Relaxed structures: Cu3As

In Cu3As, every Cu atom was replaced by Li, Ag or Au. Each began in the structure of Cu3As, and the atoms and the lattice relaxed within its symmetry.

Cu3As (Pm-3m), relaxed in PBE+D3 (Quantum ESPRESSO):
{"group": "Pm-3m", "cell": {"a": 3.685}, "sites": [["As", "1a", 0, 0, 0], ["Cu", "3c", 0, 0.5, 0.5]]}

Cu3As (Pm-3m), relaxed in SCAN (VASP):
{"group": "Pm-3m", "cell": {"a": 3.677}, "sites": [["As", "1a", 0, 0, 0], ["Cu", "3c", 0, 0.5, 0.5]]}

Li3As (Pm-3m), relaxed in PBEsol (GPAW):
{"group": "Pm-3m", "cell": {"a": 3.933}, "sites": [["As", "1a", 0, 0, 0], ["Li", "3c", 0, 0.5, 0.5]]}

Li3As (Pm-3m), relaxed in SCAN (VASP):
{"group": "Pm-3m", "cell": {"a": 3.941}, "sites": [["As", "1a", 0, 0, 0], ["Li", "3c", 0, 0.5, 0.5]]}

Li3As (Pm-3m), relaxed in PBE (SIESTA):
{"group": "Pm-3m", "cell": {"a": 3.979}, "sites": [["As", "1a", 0, 0, 0], ["Li", "3c", 0, 0.5, 0.5]]}

Ag3As (Pm-3m), unstable to distortion according to a learned potential, relaxed in PBEsol (GPAW):
{"group": "Pm-3m", "cell": {"a": 4.083}, "sites": [["Ag", "3c", 0, 0.5, 0.5], ["As", "1a", 0, 0, 0]]}

Ag3As (Pm-3m), unstable to distortion according to a learned potential, relaxed in SCAN (VASP):
{"group": "Pm-3m", "cell": {"a": 4.097}, "sites": [["Ag", "3c", 0, 0.5, 0.5], ["As", "1a", 0, 0, 0]]}

Ag3As (Pm-3m), unstable to distortion according to a learned potential, relaxed in PBE (SIESTA):
{"group": "Pm-3m", "cell": {"a": 4.194}, "sites": [["Ag", "3c", 0, 0.5, 0.5], ["As", "1a", 0, 0, 0]]}

Au3As (Pm-3m), unstable to distortion according to a learned potential, relaxed in PBEsol (GPAW):
{"group": "Pm-3m", "cell": {"a": 4.133}, "sites": [["As", "1a", 0, 0, 0], ["Au", "3c", 0, 0.5, 0.5]]}

Au3As (Pm-3m), unstable to distortion according to a learned potential, relaxed in PBE+D3 (Quantum ESPRESSO):
{"group": "Pm-3m", "cell": {"a": 4.131}, "sites": [["As", "1a", 0, 0, 0], ["Au", "3c", 0, 0.5, 0.5]]}

Au3As (Pm-3m), unstable to distortion according to a learned potential, relaxed in SCAN (VASP):
{"group": "Pm-3m", "cell": {"a": 4.117}, "sites": [["As", "1a", 0, 0, 0], ["Au", "3c", 0, 0.5, 0.5]]}

Au3As (Pm-3m), unstable to distortion according to a learned potential, relaxed in PBE (SIESTA):
{"group": "Pm-3m", "cell": {"a": 4.215}, "sites": [["As", "1a", 0, 0, 0], ["Au", "3c", 0, 0.5, 0.5]]}
